Computed properties of NaSnIBr2 (P4/mmm)

This crystal was derived from CsPbClBr2 (P4/mmm; itself made from CsPbBr3 by substitution) by replacing Pb by Sn, then replacing Cs by Na, then replacing Cl by I.

Method
Structure relaxed by PBE in the program VASP. Also run on that structure: the hybrid HSE06@PBE (GPAW) and rSCAN (GPAW). Relaxed separately: the machine-learned potential PET-MAD-S 1.6.

Computing times, on virtual CPUs of a shared server
Method | k-points | One run
PBE (VASP) | 6×6×7 | not given
rSCAN (GPAW) | 6×6×7 | 4.3 min on 2 CPUs
HSE06@PBE (GPAW) | 4×4×4 | 6.1 min on 2 CPUs
PET-MAD-S 1.6 | n/a | under 1 s on 1 CPU
One run is the wall time to compute the 5-atom cell from scratch, at fixed geometry with those k-points, plus any analysis of its bands, orbitals and charges, which differs between methods.

A machine-learned potential finds that this structure, once disturbed, distorts and gains at least 128 meV per atom. Spin-orbit coupling is left out of the properties listed below, though the crystal holds I. The formation energy's elemental references include the Br2 molecule and the I2 molecule.

Structure
The crystal is tetragonal, P4/mmm (No. 123), with a = 5.794 Å, c = 6.284 Å. Its sites are I 1c (1/2, 1/2, 0); Br 2e (0, 1/2, 1/2); Na 1a (0, 0, 0); Sn 1d (1/2, 1/2, 1/2). Sn has 4 Br at 2.90 and 2 I at 3.14 Å.

Stability
At 0 K, local-orbital PBEsol in the program SIESTA finds it unstable, with imaginary vibration at the zone centre (down to 61i cm⁻¹).

Properties
Property | Method and value
Band gap (eV) | PBE gives 0.22, HSE06@PBE gives 0.58, rSCAN gives 0.33
Formation energy (eV/atom) | PBE gives −0.928, PET-MAD-S 1.6 gives −1.022
Volume per atom (Å³) | PBE gives 42.19, PET-MAD-S 1.6 gives 41.00
Bulk modulus (GPa) | PET-MAD-S 1.6 gives 19
Highest TO phonon at Γ (cm⁻¹) | PET-MAD-S 1.6 gives 77

The PBE gap is so narrow that the bands may be crossed or inverted. Local-orbital PBEsol in the program SIESTA disagrees on the highest TO phonon at Γ, giving 108 cm⁻¹.